Relaxed structures: MnRuRhGe

In MnRuRhGe, every Mn atom was replaced by Ti, Fe or Re. Each began in the structure of MnRuRhGe, and the atoms and the lattice relaxed within its symmetry.

MnRuRhGe (F-43m), spin-polarized, relaxed in vdW-DF2 (VASP):
{"group": "F-43m", "cell": {"a": 6.195}, "sites": [["Ge", "4b", 0, 0, 0.5], ["Mn", "4a", 0, 0, 0], ["Rh", "4d", 0.25, 0.25, 0.75], ["Ru", "4c", 0.25, 0.25, 0.25]]}

MnRuRhGe (F-43m), spin-polarized, relaxed in HSE06 (our DFT code):
{"group": "F-43m", "cell": {"a": 6.013}, "sites": [["Ge", "4b", 0, 0, 0.5], ["Mn", "4a", 0, 0, 0], ["Rh", "4d", 0.25, 0.25, 0.75], ["Ru", "4c", 0.25, 0.25, 0.25]]}

MnRuRhGe (F-43m), spin-polarized, relaxed in HSE12 (our DFT code):
{"group": "F-43m", "cell": {"a": 6.01}, "sites": [["Ge", "4b", 0, 0, 0.5], ["Mn", "4a", 0, 0, 0], ["Rh", "4d", 0.25, 0.25, 0.75], ["Ru", "4c", 0.25, 0.25, 0.25]]}

TiRuRhGe (F-43m), unstable to distortion according to a learned potential, relaxed in vdW-DF2 (VASP):
{"group": "F-43m", "cell": {"a": 6.271}, "sites": [["Ge", "4b", 0, 0, 0.5], ["Rh", "4d", 0.25, 0.25, 0.75], ["Ru", "4c", 0.25, 0.25, 0.25], ["Ti", "4a", 0, 0, 0]]}

TiRuRhGe (F-43m), unstable to distortion according to a learned potential, relaxed in r2SCAN (GPAW):
{"group": "F-43m", "cell": {"a": 6.085}, "sites": [["Ge", "4b", 0, 0, 0.5], ["Rh", "4d", 0.25, 0.25, 0.75], ["Ru", "4c", 0.25, 0.25, 0.25], ["Ti", "4a", 0, 0, 0]]}

TiRuRhGe (F-43m), unstable to distortion according to a learned potential, relaxed in HSE06 (our DFT code):
{"group": "F-43m", "cell": {"a": 6.05}, "sites": [["Ge", "4b", 0, 0, 0.5], ["Rh", "4d", 0.25, 0.25, 0.75], ["Ru", "4c", 0.25, 0.25, 0.25], ["Ti", "4a", 0, 0, 0]]}

TiRuRhGe (F-43m), unstable to distortion according to a learned potential, relaxed in HSE12 (our DFT code):
{"group": "F-43m", "cell": {"a": 6.037}, "sites": [["Ge", "4b", 0, 0, 0.5], ["Rh", "4d", 0.25, 0.25, 0.75], ["Ru", "4c", 0.25, 0.25, 0.25], ["Ti", "4a", 0, 0, 0]]}

FeRuRhGe (F-43m), spin-polarized, relaxed in vdW-DF2 (VASP):
{"group": "F-43m", "cell": {"a": 6.183}, "sites": [["Fe", "4a", 0, 0, 0], ["Ge", "4b", 0, 0, 0.5], ["Rh", "4d", 0.25, 0.25, 0.75], ["Ru", "4c", 0.25, 0.25, 0.25]]}

FeRuRhGe (F-43m), spin-polarized, relaxed in r2SCAN (GPAW):
{"group": "F-43m", "cell": {"a": 5.997}, "sites": [["Fe", "4a", 0, 0, 0], ["Ge", "4b", 0, 0, 0.5], ["Rh", "4d", 0.25, 0.25, 0.75], ["Ru", "4c", 0.25, 0.25, 0.25]]}

FeRuRhGe (F-43m), spin-polarized, relaxed in HSE06 (our DFT code):
{"group": "F-43m", "cell": {"a": 5.98}, "sites": [["Fe", "4a", 0, 0, 0], ["Ge", "4b", 0, 0, 0.5], ["Rh", "4d", 0.25, 0.25, 0.75], ["Ru", "4c", 0.25, 0.25, 0.25]]}

FeRuRhGe (F-43m), spin-polarized, relaxed in HSE12 (our DFT code):
{"group": "F-43m", "cell": {"a": 5.971}, "sites": [["Fe", "4a", 0, 0, 0], ["Ge", "4b", 0, 0, 0.5], ["Rh", "4d", 0.25, 0.25, 0.75], ["Ru", "4c", 0.25, 0.25, 0.25]]}

ReRuRhGe (F-43m), unstable to distortion according to a learned potential, relaxed in vdW-DF2 (VASP):
{"group": "F-43m", "cell": {"a": 6.343}, "sites": [["Ge", "4b", 0, 0, 0.5], ["Re", "4a", 0, 0, 0], ["Rh", "4d", 0.25, 0.25, 0.75], ["Ru", "4c", 0.25, 0.25, 0.25]]}

ReRuRhGe (F-43m), unstable to distortion according to a learned potential, relaxed in r2SCAN (GPAW):
{"group": "F-43m", "cell": {"a": 6.119}, "sites": [["Ge", "4b", 0, 0, 0.5], ["Re", "4a", 0, 0, 0], ["Rh", "4d", 0.25, 0.25, 0.75], ["Ru", "4c", 0.25, 0.25, 0.25]]}

ReRuRhGe (F-43m), unstable to distortion according to a learned potential, relaxed in HSE06 (our DFT code):
{"group": "F-43m", "cell": {"a": 6.081}, "sites": [["Ge", "4b", 0, 0, 0.5], ["Re", "4a", 0, 0, 0], ["Rh", "4d", 0.25, 0.25, 0.75], ["Ru", "4c", 0.25, 0.25, 0.25]]}

ReRuRhGe (F-43m), unstable to distortion according to a learned potential, relaxed in HSE12 (our DFT code):
{"group": "F-43m", "cell": {"a": 6.069}, "sites": [["Ge", "4b", 0, 0, 0.5], ["Re", "4a", 0, 0, 0], ["Rh", "4d", 0.25, 0.25, 0.75], ["Ru", "4c", 0.25, 0.25, 0.25]]}

TiRuRhGe (F-43m), held on the lattice of MnRuRhGe, relaxed in PBEsol (our DFT code):
{"group": "F-43m", "cell": {"a": 5.96}, "sites": [["Ge", "4b", 0, 0, 0.5], ["Rh", "4d", 0.25, 0.25, 0.75], ["Ru", "4c", 0.25, 0.25, 0.25], ["Ti", "4a", 0, 0, 0]]}

TiRuRhGe (F-43m), held on the lattice of MnRuRhGe, relaxed in vdW-DF2 (VASP):
{"group": "F-43m", "cell": {"a": 6.195}, "sites": [["Ge", "4b", 0, 0, 0.5], ["Rh", "4d", 0.25, 0.25, 0.75], ["Ru", "4c", 0.25, 0.25, 0.25], ["Ti", "4a", 0, 0, 0]]}

TiRuRhGe (F-43m), held on the lattice of MnRuRhGe, relaxed in r2SCAN (GPAW):
{"group": "F-43m", "cell": {"a": 6.018}, "sites": [["Ge", "4b", 0, 0, 0.5], ["Rh", "4d", 0.25, 0.25, 0.75], ["Ru", "4c", 0.25, 0.25, 0.25], ["Ti", "4a", 0, 0, 0]]}

TiRuRhGe (F-43m), held on the lattice of MnRuRhGe, relaxed in HSE06 (our DFT code):
{"group": "F-43m", "cell": {"a": 6.013}, "sites": [["Ge", "4b", 0, 0, 0.5], ["Rh", "4d", 0.25, 0.25, 0.75], ["Ru", "4c", 0.25, 0.25, 0.25], ["Ti", "4a", 0, 0, 0]]}

TiRuRhGe (F-43m), held on the lattice of MnRuRhGe, relaxed in HSE12 (our DFT code):
{"group": "F-43m", "cell": {"a": 6.01}, "sites": [["Ge", "4b", 0, 0, 0.5], ["Rh", "4d", 0.25, 0.25, 0.75], ["Ru", "4c", 0.25, 0.25, 0.25], ["Ti", "4a", 0, 0, 0]]}
